Crystal record: PdNiSi4 (P4/mmm)

This crystal was built from CoNiSi4 (P4/mmm; itself made from NiSi2 by substitution) by replacing Co by Pd.

How was it computed?
The DFT code relaxed the cell in PBEsol, with the DFT code's soft PAW datasets, plane waves to 420 eV, Gaussian smearing of 0.1 eV. A copy was also relaxed with the machine-learned potential MACE-MPA-0.

Computing times, on virtual CPUs of a shared Intel Xeon (Granite Rapids) server
Method | k-points | One run
PBEsol | 10×10×7 | 46 s on 1 CPU
r2SCAN | 10×10×7 | 22 s on 1 CPU
MACE-MPA-0 | n/a | under 1 s on 1 CPU
One run is the wall time to compute the 6-atom cell from scratch, at fixed geometry with those k-points, plus any analysis of its bands, orbitals and charges, which differs between methods.

PBEsol: This metal's shear constants change too much with the k-mesh or smearing to give. The properties listed below are for a state with no moment on Ni. The plasma energy is the unscreened one, from the bands' slopes on the Fermi surface, which was sampled on a fine grid of its own, and not on the k-mesh. It is not the plasmon's energy, which is shifted by transitions between bands. Among metals that have been measured, Drude fits to optical data mostly come within 10% of such values for simple and noble metals. They are up to about 40% lower for transition metals and their compounds, and lower still for strongly correlated ones. The mean over directions is a root mean square. The resistivity is only the part that phonons cause in a perfect, ordered crystal, by the Boltzmann equation with harmonic phonons and no thermal expansion. In tests, half of 39 compounds measured 1.2 to 2 times PBEsol's, in part from their defects. A third measured more, carbides often several times as much, and a few somewhat less. The mean over directions is the inverse of the mean conductivity, and is near a polycrystal's value.

Where are the atoms?
data_PdNiSi4
_symmetry_space_group_name_H-M 'P4/mmm'
_symmetry_Int_Tables_number 123
_cell_length_a 3.846
_cell_length_b 3.846
_cell_length_c 5.849
_cell_angle_alpha 90
_cell_angle_beta 90
_cell_angle_gamma 90
loop_
_atom_site_label
_atom_site_fract_x
_atom_site_fract_y
_atom_site_fract_z
Si1 0 0.5 0.2322
Pd1 0.5 0.5 0.5
Ni1 0 0 0

What is known of its stability?
At 0 K, PBEsol finds no imaginary vibration in a supercell of 108 atoms, though MACE-MPA-0 finds it unstable, with imaginary vibration in a supercell of 48 atoms (down to 43i cm⁻¹).

What does the calculation predict?
Method | Formation energy (eV/atom) | Volume per atom (Å³) | Resistivity from phonons at 300 K (mean over directions), in μΩ cm | Drude plasma energy (mean over directions), in eV
PBEsol | −0.354 | 14.42 | 19.2 | 5.51
MACE-MPA-0 | −0.256 | 14.98 | n/a | n/a

It has no band gap in PBEsol, and the states at the Fermi level are mainly Si p, Si s and Ni d.